Computed properties of ScInPbBr6 (P312)

The starting structure is a calculated one from the Alexandria database (agm005085354).

How was it computed?
PBEsol: plane-wave DFT (VASP), gave the structure
HSE06: hybrid DFT (VASP), at the PBEsol geometry
SevenNet-l3i5: machine-learned potential, relaxed for itself

Computing times, on virtual CPUs of a shared AMD EPYC server
Method | k-points | One run
PBEsol (VASP) | 4×4×4 | 1.9 min on 1 CPU
r2SCAN (VASP) | 4×4×4 | 4.2 min on 2 CPUs
DSH (VASP) | 2×2×2 | 4.7 min on 4 CPUs
HSE06 (VASP) | 3×3×3 | 7.3 min on 16 CPUs
SevenNet-l3i5 | n/a | under 1 s on 1 CPU
One run is the wall time to compute the 9-atom cell from scratch, at fixed geometry with those k-points, plus any analysis of its bands, orbitals and charges, which differs between methods. One run of DSH (VASP) leaves out the run for its permittivity. Semilocal runs correct the energies, forces and stresses of HSE06 (VASP) for a coarse k-mesh, and a single run's time leaves them out.

Spin-orbit coupling is left out of the properties listed below, though the crystal holds Pb. The formation energy's elemental references include the Br2 molecule. The HSE06 k-mesh is coarse, which can put its gap about 0.05 eV off.

Where are the atoms?
The crystal is trigonal (P312). Its primitive cell in POSCAR format:
ScInPbBr6
1.0
7.3329 0 0
-3.6665 6.3505 0
0 0 6.7266
Sc Br In Pb
1 6 1 1
Direct
0.3333 0.6667 0
0.0484 0.3694 0.2325
0.6306 0.679 0.2325
0.321 0.9516 0.2325
0.6306 0.9516 0.7675
0.321 0.3694 0.7675
0.0484 0.679 0.7675
0.6667 0.3333 0.5
0 0 0

What does the calculation predict?
Band gap (eV): PBEsol gives 2.32, HSE06 gives 3.34
Formation energy (eV/atom): PBEsol gives −1.336, SevenNet-l3i5 gives −1.332
Volume per atom (Å³): PBEsol gives 34.80, SevenNet-l3i5 gives 38.36
Bulk modulus (GPa): PBEsol gives 17, SevenNet-l3i5 gives 10
Harmonic-mean electron mass (m_e): PBEsol gives 2.885, HSE06 gives 2.856

In PBEsol the gap is indirect; the valence edge is mainly Br p and In s; the conduction edge is mainly Sc d. The hybrid DSH in the program VASP disagrees on the band gap, giving 4.26 eV.

What is known of its stability?
At 0 K, PBEsol finds a vibration that is very soft or unstable.